Relaxed structures: Ta5NbN6

In Ta5NbN6, one Ta atom in 10 (site 1 of 5) was replaced by V or Sb. All runs used one cell of 24 atoms, in which the atoms and the lattice relaxed.

V substituting for Ta (site 1 of 5) in Ta5NbN6 (Pm), 1 in 10, relaxed in r2SCAN:
24
Lattice="0 -5.802 0 -5.1836 -2.901 0.0009 0.0016 -2.901 -8.9767" pbc="T T T"
Nb -2.597 -7.252 -7.494
Nb -2.597 -4.352 -7.494
N -4.225 -8.703 -7.28
N -4.193 -5.802 -7.226
N -1.577 -5.802 -6.235
N -1.571 -2.901 -6.243
Ta -0.007 -7.246 -5.996
Ta -0.007 -4.358 -5.996
N -4.623 -8.703 -4.488
N -4.623 -5.802 -4.487
Ta -2.589 -5.802 -4.482
Ta -2.589 -2.901 -4.49
Ta -5.176 -7.246 -2.977
Ta -5.176 -4.358 -2.977
N -1.567 -5.802 -2.718
N -1.572 -2.901 -2.727
N -4.19 -5.802 -1.695
N -4.16 -2.901 -1.746
Ta -2.583 -7.253 -1.485
Ta -2.583 -4.351 -1.485
N -2.014 -5.802 -0.015
Ta -0.001 -5.802 -0.002
N -1.962 -2.901 -0.016
V -0.006 -2.901 -0.001

V substituting for Ta (site 1 of 5) in Ta5NbN6 (Pm), 1 in 10, relaxed in PBEsol:
24
Lattice="0 -5.7702 0 -5.1611 -2.8851 0.0008 0.0013 -2.8851 -8.9382" pbc="T T T"
Nb -2.585 -7.213 -7.462
Nb -2.585 -4.328 -7.462
N -4.2 -8.655 -7.248
N -4.166 -5.77 -7.191
N -1.569 -5.77 -6.216
N -1.564 -2.885 -6.224
Ta -0.006 -7.207 -5.972
Ta -0.006 -4.334 -5.972
N -4.609 -8.655 -4.469
N -4.609 -5.77 -4.468
Ta -2.578 -5.77 -4.464
Ta -2.579 -2.885 -4.472
Ta -5.154 -7.207 -2.964
Ta -5.154 -4.334 -2.964
N -1.56 -5.77 -2.702
N -1.565 -2.885 -2.712
N -4.172 -5.77 -1.689
N -4.14 -2.885 -1.743
Ta -2.573 -7.213 -1.477
Ta -2.573 -4.327 -1.477
N -2.012 -5.77 -0.011
N -1.956 -2.885 -0.012
V -0.005 -2.885 0
Ta 0 0 0

Sb substituting for Ta (site 1 of 5) in Ta5NbN6 (Pm), 1 in 10, relaxed in r2SCAN:
24
Lattice="0 -5.7791 0 -5.2651 -2.8895 -0.0014 -0.0024 -2.8895 -9.1397" pbc="T T T"
Sb -0.017 -5.779 -9.131
Nb -2.643 -7.224 -7.58
Nb -2.643 -4.334 -7.58
N -4.286 -5.779 -7.33
N -4.181 -8.669 -7.195
N -1.587 -5.779 -6.337
N -1.577 -2.89 -6.321
Ta -5.264 -10.121 -6.057
Ta -5.264 -7.216 -6.057
N -4.683 -8.669 -4.551
N -4.683 -5.779 -4.589
Ta -2.624 -5.779 -4.571
Ta -2.625 -2.89 -4.57
Ta -5.251 -7.232 -3.082
Ta -5.251 -4.326 -3.082
N -1.576 -5.779 -2.807
N -1.589 -2.89 -2.789
N -4.154 -5.779 -1.941
N -4.253 -8.669 -1.81
Ta -2.63 -7.222 -1.565
Ta -2.63 -4.336 -1.565
N -2.074 -5.779 -0.027
Ta -0.01 -5.779 0
N -2.243 -2.89 -0.023

Sb substituting for Ta (site 1 of 5) in Ta5NbN6 (Pm), 1 in 10, relaxed in PBEsol:
24
Lattice="0 -5.7535 0 -5.2408 -2.8768 -0.0011 -0.0019 -2.8768 -9.0947" pbc="T T T"
Ta -0.008 -8.63 -9.093
Sb -0.014 -5.754 -9.086
Nb -2.63 -7.192 -7.543
Nb -2.63 -4.315 -7.543
N -4.257 -5.754 -7.289
N -4.149 -8.63 -7.151
N -1.579 -5.754 -6.314
N -1.568 -2.877 -6.3
Ta -5.238 -10.076 -6.029
Ta -5.238 -7.185 -6.029
N -4.668 -5.754 -4.566
Ta -2.614 -2.877 -4.55
N -4.668 -8.63 -4.529
Ta -2.614 -5.754 -4.549
Ta -5.228 -7.199 -3.065
Ta -5.228 -4.308 -3.065
N -1.567 -5.754 -2.787
N -1.581 -2.877 -2.771
N -4.131 -5.754 -1.94
N -4.231 -8.63 -1.805
Ta -2.62 -7.191 -1.555
Ta -2.62 -4.316 -1.555
N -2.068 -5.754 -0.022
N -2.243 -2.877 -0.017
